Relaxed structures: WMoSTe3

In WMoSTe3, one Te atom in 18 (site 1 of 3) was replaced by Sb or Bi. All runs used one cell of 36 atoms, in which the atoms and the lattice relaxed.

WMoSTe3 (P-3m1), relaxed in r2SCAN+rVV10 (VASP):
{"group": "P-3m1", "cell": {"a": 3.452, "c": 27.595}, "sites": [["Mo", "2d", "1/3", "2/3", 0.1064], ["S", "2d", "1/3", "2/3", 0.9455], ["Te", "2d", "1/3", "2/3", 0.3026], ["Te", "2d", "1/3", "2/3", 0.4359], ["Te", "2d", "1/3", "2/3", 0.8264], ["W", "2d", "1/3", "2/3", 0.6308]]}

Sb substituting for Te (site 1 of 3) in WMoSTe3 (P-3m1), 1 in 18, relaxed in rev-vdW-DF2 (VASP) (doubtful):
{"group": "P31m", "cell": {"a": 5.947, "c": 27.362}, "sites": [["Mo", "1a", 0, 0, 0.1071], ["Mo", "2b", "1/3", "2/3", 0.1067], ["Mo", "3c", 0, 0.3333, 0.893], ["S", "1a", 0, 0, 0.9459], ["S", "2b", "1/3", "2/3", 0.9459], ["S", "3c", 0, 0.3329, 0.0542], ["Sb", "1a", 0, 0, 0.2976], ["Te", "1a", 0, 0, 0.4379], ["Te", "1a", 0, 0, 0.8243], ["Te", "2b", "1/3", "2/3", 0.3013], ["Te", "2b", "1/3", "2/3", 0.4376], ["Te", "2b", "1/3", "2/3", 0.8243], ["Te", "3c", 0, 0.3333, 0.699], ["Te", "3c", 0, 0.3334, 0.5627], ["Te", "3c", 0, 0.334, 0.1758], ["W", "1a", 0, 0, 0.6309], ["W", "2b", "1/3", "2/3", 0.6309], ["W", "3c", 0, 0.3301, 0.3695]]}

Bi substituting for Te (site 1 of 3) in WMoSTe3 (P-3m1), 1 in 18, spin-polarized, relaxed in rev-vdW-DF2 (VASP):
{"group": "P31m", "cell": {"a": 5.946, "c": 27.509}, "sites": [["Bi", "1a", 0, 0, 0.293], ["Mo", "1a", 0, 0, 0.1057], ["Mo", "2b", "1/3", "2/3", 0.1051], ["Mo", "3c", 0, 0.3333, 0.8927], ["S", "1a", 0, 0, 0.9453], ["S", "2b", "1/3", "2/3", 0.9453], ["S", "3c", 0, 0.3327, 0.0528], ["Te", "1a", 0, 0, 0.4411], ["Te", "1a", 0, 0, 0.8244], ["Te", "2b", "1/3", "2/3", 0.3042], ["Te", "2b", "1/3", "2/3", 0.4381], ["Te", "2b", "1/3", "2/3", 0.8244], ["Te", "3c", 0, 0.3332, 0.6994], ["Te", "3c", 0, 0.3336, 0.5638], ["Te", "3c", 0, 0.3349, 0.1737], ["W", "1a", 0, 0, 0.6316], ["W", "2b", "1/3", "2/3", 0.6317], ["W", "3c", 0, 0.3219, 0.3714]]}

Bi substituting for Te (site 1 of 3) in WMoSTe3 (P-3m1), 1 in 18, spin-polarized, relaxed in r2SCAN+rVV10 (VASP):
{"group": "P31m", "cell": {"a": 5.962, "c": 27.74}, "sites": [["Bi", "1a", 0, 0, 0.2947], ["Mo", "1a", 0, 0, 0.1055], ["Mo", "2b", "1/3", "2/3", 0.105], ["Mo", "3c", 0, 0.3333, 0.8933], ["S", "1a", 0, 0, 0.945], ["S", "2b", "1/3", "2/3", 0.945], ["S", "3c", 0, 0.3328, 0.0534], ["Te", "1a", 0, 0, 0.4387], ["Te", "1a", 0, 0, 0.8262], ["Te", "2b", "1/3", "2/3", 0.305], ["Te", "2b", "1/3", "2/3", 0.4365], ["Te", "2b", "1/3", "2/3", 0.8262], ["Te", "3c", 0, 0.3333, 0.6981], ["Te", "3c", 0, 0.3334, 0.5652], ["Te", "3c", 0, 0.3346, 0.1723], ["W", "1a", 0, 0, 0.6317], ["W", "2b", "1/3", "2/3", 0.6317], ["W", "3c", 0, 0.324, 0.3709]]}
